Relaxed structures: Mg4Pt2PdAg

Films of Mg4Pt2PdAg with (11-20) faces were cut to different thicknesses. Each has the bulk's composition, and bare surfaces. Indices refer to the conventional cell of the ordered crystal (R-3m). On the cubic axes of the simpler crystal in which Pd and Ag aren't told apart, (11-20) is of the type {110}. The in-plane lattice was held at the bulk's, and all atoms relaxed.

The (11-20) surface of Mg4Pt2PdAg (R-3m), 4.5 Å film, relaxed in r2SCAN:
16
Lattice="7.7945 0.0005 0 -2.5917 7.3399 0 0 0 15.2393" pbc="T T F"
Mg 3.903 2.9 6.305
Mg 1.3 4.44 6.305
Mg 6.611 0.968 6.434
Mg -1.408 6.372 6.434
Ag 3.897 0 6.539
Pd -1.296 3.67 6.635
Pt 1.424 1.767 6.788
Pt 3.779 5.574 6.788
Pt 5.075 1.904 8.451
Pt 0.128 5.437 8.451
Pd 0 0 8.604
Ag 2.601 3.67 8.7
Mg -0.112 2.702 8.806
Mg 5.315 4.638 8.806
Mg 2.596 0.77 8.934
Mg 2.607 6.57 8.934

The (11-20) surface of Mg4Pt2PdAg (R-3m), 4.5 Å film, relaxed in PBEsol:
16
Lattice="7.7659 0 0 -2.5827 7.3143 0 0 0 15.2393" pbc="T T F"
Mg 3.892 2.887 6.282
Mg 1.292 4.427 6.282
Mg 6.58 0.97 6.409
Mg -1.397 6.345 6.409
Ag 3.883 0 6.582
Pd -1.291 3.657 6.67
Pt 1.422 1.757 6.797
Pt 3.761 5.558 6.797
Pt 5.053 1.901 8.442
Pt 0.131 5.414 8.442
Pd 0 0 8.57
Ag 2.592 3.657 8.658
Mg -0.106 2.687 8.83
Mg 5.289 4.627 8.83
Mg 2.583 0.77 8.957
Mg 2.6 6.545 8.957

The (11-20) surface of Mg4Pt2PdAg (R-3m), 6.7 Å film, relaxed in r2SCAN:
24
Lattice="7.7945 0.0005 0 -2.5917 7.3399 0 0 0 17.4787" pbc="T T F"
Mg 3.92 2.837 6.376
Mg 1.283 4.504 6.376
Ag 3.897 0 6.476
Mg 6.582 0.951 6.472
Mg -1.38 6.39 6.472
Pt 1.377 1.799 6.648
Pt 3.826 5.541 6.648
Pd -1.296 3.67 6.665
Pd 0 0 8.739
Mg 2.598 0.856 8.739
Pt 5.164 1.861 8.739
Mg -0.011 2.706 8.739
Ag 2.601 3.67 8.739
Mg 5.214 4.634 8.739
Pt 0.038 5.479 8.739
Mg 2.605 6.484 8.739
Pt 1.377 1.799 10.831
Pd -1.296 3.67 10.814
Pt 3.826 5.541 10.831
Ag 3.897 0 11.003
Mg 6.582 0.951 11.007
Mg -1.38 6.39 11.007
Mg 3.92 2.837 11.102
Mg 1.283 4.504 11.102

The (11-20) surface of Mg4Pt2PdAg (R-3m), 6.7 Å film, relaxed in PBEsol:
24
Lattice="7.7659 0 0 -2.5827 7.3143 0 0 0 17.4787" pbc="T T F"
Mg 3.906 2.824 6.373
Mg 1.277 4.49 6.373
Ag 3.883 0 6.501
Mg 6.556 0.948 6.465
Mg -1.372 6.367 6.465
Pt 1.372 1.792 6.653
Pd -1.291 3.657 6.681
Pt 3.811 5.523 6.653
Pd 0 0 8.739
Mg 2.59 0.855 8.739
Pt 5.15 1.859 8.739
Mg -0.005 2.695 8.739
Ag 2.592 3.657 8.739
Mg 5.188 4.62 8.739
Pt 0.033 5.455 8.739
Mg 2.593 6.46 8.739
Pt 1.372 1.792 10.826
Pd -1.291 3.657 10.797
Pt 3.811 5.523 10.826
Ag 3.883 0 10.977
Mg 6.556 0.948 11.014
Mg -1.372 6.367 11.014
Mg 3.906 2.824 11.106
Mg 1.277 4.49 11.106

The (11-20) surface of Mg4Pt2PdAg (R-3m), 9.0 Å film, relaxed in r2SCAN:
32
Lattice="7.7945 0.0005 0 -2.5917 7.3399 0 0 0 19.718" pbc="T T F"
Mg 3.923 2.842 6.313
Mg 1.28 4.499 6.313
Mg 6.594 0.948 6.436
Mg -1.391 6.392 6.436
Ag 3.897 0 6.543
Pt 1.373 1.805 6.665
Pd -1.296 3.67 6.685
Pt 3.829 5.535 6.665
Pd 0 0 8.737
Pt 5.167 1.847 8.659
Ag 2.601 3.67 8.675
Pt 0.036 5.494 8.659
Mg 2.564 0.884 8.798
Mg -0.017 2.712 8.787
Mg 5.22 4.628 8.787
Mg 2.639 6.457 8.798
Mg 6.516 0.958 10.931
Mg 3.935 2.787 10.92
Mg 1.268 4.554 10.92
Mg -1.313 6.382 10.931
Ag 3.897 0 11.043
Pd -1.296 3.67 10.981
Pt 1.332 1.824 11.059
Pt 3.871 5.517 11.059
Pd 0 0 13.033
Pt 5.125 1.865 13.053
Pt 0.077 5.475 13.053
Ag 2.601 3.67 13.175
Mg -0.095 2.722 13.282
Mg 5.298 4.618 13.282
Mg 2.576 0.829 13.405
Mg 2.627 6.512 13.405

The (11-20) surface of Mg4Pt2PdAg (R-3m), 9.0 Å film, relaxed in PBEsol:
32
Lattice="7.7659 0 0 -2.5827 7.3143 0 0 0 19.718" pbc="T T F"
Mg 3.911 2.829 6.3
Mg 1.273 4.486 6.3
Mg 6.566 0.946 6.421
Mg -1.383 6.369 6.421
Ag 3.883 0 6.582
Pt 1.369 1.797 6.682
Pd -1.291 3.657 6.708
Pt 3.814 5.517 6.682
Pt 5.151 1.843 8.648
Pt 0.032 5.471 8.648
Pd 0 0 8.72
Ag 2.592 3.657 8.652
Mg 2.558 0.881 8.818
Mg -0.014 2.702 8.802
Mg 5.197 4.612 8.802
Mg 2.625 6.433 8.818
Mg 6.488 0.955 10.916
Mg 3.916 2.776 10.9
Mg 1.267 4.538 10.9
Mg -1.305 6.36 10.916
Pd -1.291 3.657 10.998
Ag 3.883 0 11.066
Pt 1.324 1.814 11.07
Pt 3.86 5.5 11.07
Pd 0 0 13.01
Pt 5.105 1.86 13.036
Pt 0.078 5.454 13.036
Ag 2.592 3.657 13.136
Mg -0.092 2.711 13.297
Mg 5.275 4.603 13.297
Mg 2.564 0.829 13.418
Mg 2.619 6.486 13.418

The (11-20) surface of Mg4Pt2PdAg (R-3m), 11.2 Å film, relaxed in r2SCAN:
40
Lattice="7.7945 0.0005 0 -2.5917 7.3399 0 0 0 21.9573" pbc="T T F"
Mg 3.913 2.837 6.356
Mg 1.29 4.503 6.356
Ag 3.897 0 6.508
Mg 6.591 0.941 6.458
Mg -1.388 6.399 6.458
Pt 1.36 1.811 6.657
Pd -1.296 3.67 6.672
Pt 3.843 5.529 6.657
Pt 5.167 1.844 8.691
Ag 2.601 3.67 8.735
Pt 0.036 5.497 8.691
Pd 0 0 8.763
Mg 2.567 0.881 8.755
Mg -0.029 2.72 8.766
Mg 5.232 4.62 8.766
Mg 2.636 6.46 8.755
Ag 3.897 0 10.979
Mg 6.529 0.945 10.979
Pt 1.324 1.834 10.979
Mg 3.951 2.769 10.979
Pd -1.296 3.67 10.979
Mg 1.252 4.572 10.979
Pt 3.878 5.506 10.979
Mg -1.326 6.395 10.979
Pd 0 0 13.195
Mg 2.567 0.881 13.203
Mg -0.029 2.72 13.191
Ag 2.601 3.67 13.223
Mg 5.232 4.62 13.191
Mg 2.636 6.46 13.203
Pt 5.167 1.844 13.267
Pt 0.036 5.497 13.267
Pt 1.36 1.811 15.3
Pd -1.296 3.67 15.286
Pt 3.843 5.529 15.3
Ag 3.897 0 15.449
Mg 6.591 0.941 15.499
Mg -1.388 6.399 15.499
Mg 3.913 2.837 15.602
Mg 1.29 4.503 15.602

The (11-20) surface of Mg4Pt2PdAg (R-3m), 11.2 Å film, relaxed in PBEsol:
40
Lattice="7.7659 0 0 -2.5827 7.3143 0 0 0 21.9573" pbc="T T F"
Mg 3.899 2.823 6.356
Mg 1.284 4.492 6.356
Ag 3.883 0 6.547
Mg 6.562 0.937 6.456
Mg -1.379 6.377 6.456
Pt 1.352 1.806 6.673
Pd -1.291 3.657 6.695
Pt 3.831 5.509 6.673
Pt 5.15 1.839 8.694
Ag 2.592 3.657 8.731
Pt 0.033 5.475 8.694
Pd 0 0 8.761
Mg 2.559 0.879 8.768
Mg -0.026 2.711 8.778
Mg 5.209 4.604 8.778
Mg 2.624 6.435 8.768
Ag 3.883 0 10.979
Mg 6.502 0.94 10.979
Pt 1.318 1.826 10.979
Mg 3.932 2.759 10.979
Pd -1.291 3.657 10.979
Mg 1.251 4.556 10.979
Pt 3.866 5.489 10.979
Mg -1.319 6.374 10.979
Pd 0 0 13.197
Mg 2.559 0.879 13.189
Mg -0.026 2.711 13.179
Ag 2.592 3.657 13.227
Mg 5.209 4.604 13.179
Mg 2.624 6.435 13.189
Pt 5.15 1.839 13.264
Pt 0.033 5.475 13.264
Pt 1.352 1.806 15.284
Pd -1.291 3.657 15.263
Pt 3.831 5.509 15.284
Ag 3.883 0 15.41
Mg 6.562 0.937 15.502
Mg -1.379 6.377 15.502
Mg 3.899 2.823 15.602
Mg 1.284 4.492 15.602
